Relaxed structures: Ni3Si

Biaxial strain was applied to Ni3Si in the (001) plane. Positive strain is tensile. The atoms and the rest of the lattice relaxed, so that the only stress is the imposed one.

Ni3Si (Pm-3m), -1% biaxial strain in the (001) plane, relaxed in PBEsol (VASP):
{"group": "P4/mmm", "cell": {"a": 3.426, "c": 3.497}, "sites": [["Ni", "1c", 0.5, 0.5, 0], ["Ni", "2e", 0, 0.5, 0.5], ["Si", "1a", 0, 0, 0]]}

Ni3Si (Pm-3m), -1% biaxial strain in the (001) plane, relaxed in AM05 (SIESTA):
{"group": "P4/mmm", "cell": {"a": 3.427, "c": 3.495}, "sites": [["Ni", "1c", 0.5, 0.5, 0], ["Ni", "2e", 0, 0.5, 0.5], ["Si", "1a", 0, 0, 0]]}

Ni3Si (Pm-3m), +1% biaxial strain in the (001) plane, relaxed in PBEsol (VASP):
{"group": "P4/mmm", "cell": {"a": 3.495, "c": 3.425}, "sites": [["Ni", "1c", 0.5, 0.5, 0], ["Ni", "2e", 0, 0.5, 0.5], ["Si", "1a", 0, 0, 0]]}

Ni3Si (Pm-3m), +1% biaxial strain in the (001) plane, relaxed in AM05 (SIESTA):
{"group": "P4/mmm", "cell": {"a": 3.496, "c": 3.422}, "sites": [["Ni", "1c", 0.5, 0.5, 0], ["Ni", "2e", 0, 0.5, 0.5], ["Si", "1a", 0, 0, 0]]}

Ni3Si (Pm-3m), +2% biaxial strain in the (001) plane, relaxed in PBEsol (VASP):
{"group": "P4/mmm", "cell": {"a": 3.53, "c": 3.388}, "sites": [["Ni", "1c", 0.5, 0.5, 0], ["Ni", "2e", 0, 0.5, 0.5], ["Si", "1a", 0, 0, 0]]}

Ni3Si (Pm-3m), +2% biaxial strain in the (001) plane, relaxed in r2SCAN (VASP):
{"group": "P4/mmm", "cell": {"a": 3.535, "c": 3.393}, "sites": [["Ni", "1c", 0.5, 0.5, 0], ["Ni", "2e", 0, 0.5, 0.5], ["Si", "1a", 0, 0, 0]]}

Ni3Si (Pm-3m), +2% biaxial strain in the (001) plane, relaxed in AM05 (SIESTA):
{"group": "P4/mmm", "cell": {"a": 3.531, "c": 3.388}, "sites": [["Ni", "1c", 0.5, 0.5, 0], ["Ni", "2e", 0, 0.5, 0.5], ["Si", "1a", 0, 0, 0]]}

Ni3Si (Pm-3m), +2% biaxial strain in the (001) plane, other dimensions held, relaxed in PBEsol (VASP):
{"group": "P4/mmm", "cell": {"a": 3.53, "c": 3.461}, "sites": [["Ni", "1c", 0.5, 0.5, 0], ["Ni", "2e", 0, 0.5, 0.5], ["Si", "1a", 0, 0, 0]]}

Ni3Si (Pm-3m), +2% biaxial strain in the (001) plane, other dimensions held, relaxed in AM05 (SIESTA):
{"group": "P4/mmm", "cell": {"a": 3.531, "c": 3.462}, "sites": [["Ni", "1c", 0.5, 0.5, 0], ["Ni", "2e", 0, 0.5, 0.5], ["Si", "1a", 0, 0, 0]]}
